Crystal record: Fe2Sn13 (P-1)

The starting structure is a calculated one from the Alexandria database (agm003285772).

The geometry is from PBEsol (our DFT code, 420 eV cutoff) under symmetry constraints. Single-point runs followed with the hybrid HSE06 (our DFT code) and r2SCAN (VASP).

Computing times, on virtual CPUs of a shared AMD EPYC server
Method | k-points | One run
PBEsol (our DFT code) | 5×5×4 | 1.7 min on 2 CPUs
r2SCAN (VASP) | 5×5×4 | not given
HSE06 (our DFT code) | 5×5×4 | 3.1 min on 12 CPUs
One run is the wall time to compute the 15-atom cell from scratch, at fixed geometry with those k-points, plus any analysis of its bands, orbitals and charges, which differs between methods.

The properties listed below are for a state with no moment on Fe. HSE06 tends to make a metal's bands too wide and its moments too large, so a GGA is often nearer to measurement. The density of states is a broadened average over interpolated bands, and can be 20% or more from the value at the Fermi level itself.

The crystal is triclinic (P-1). Its primitive cell in extended XYZ format, in Å:
15
Lattice="6.959 0.2278 0.0796 -0.9753 6.7872 0.4144 -3.2558 -1.415 7.7531" pbc="T T T"
Fe -0.749 0.488 2.261
Fe 3.477 5.113 5.986
Sn 0 0 0
Sn -3.072 2.469 6.671
Sn 5.8 3.131 1.576
Sn -1.418 0.581 4.732
Sn 4.146 5.019 3.515
Sn 0.067 5.44 3.055
Sn 2.661 0.16 5.192
Sn -1.088 4.978 6.81
Sn 3.816 0.622 1.437
Sn 2.214 4.188 1.394
Sn 0.514 1.412 6.853
Sn 1.423 1.742 2.963
Sn 1.305 3.858 5.284

Property | Method and value
Formation energy (eV/atom) | PBEsol gives 0.017
Volume per atom (Å³) | PBEsol gives 24.90
Bulk modulus (GPa) | PBEsol gives 60
Density of states within 0.4 eV of E_F (states/eV per atom) | PBEsol gives 0.53, HSE06 gives 0.35, r2SCAN gives 0.47
Shear modulus (GPa) | PBEsol gives 19
Debye temperature from elasticity (K) | PBEsol gives 184
Highest phonon at Γ (cm⁻¹) | PBEsol gives 287

It has no band gap in PBEsol, and the states at the Fermi level are mainly Sn p and Fe d. It has none in HSE06 either. The machine-learned potential SevenNet-0 has no result, as it relaxes the parent to another structure.

At 0 K, PBEsol finds no imaginary vibration at the zone centre.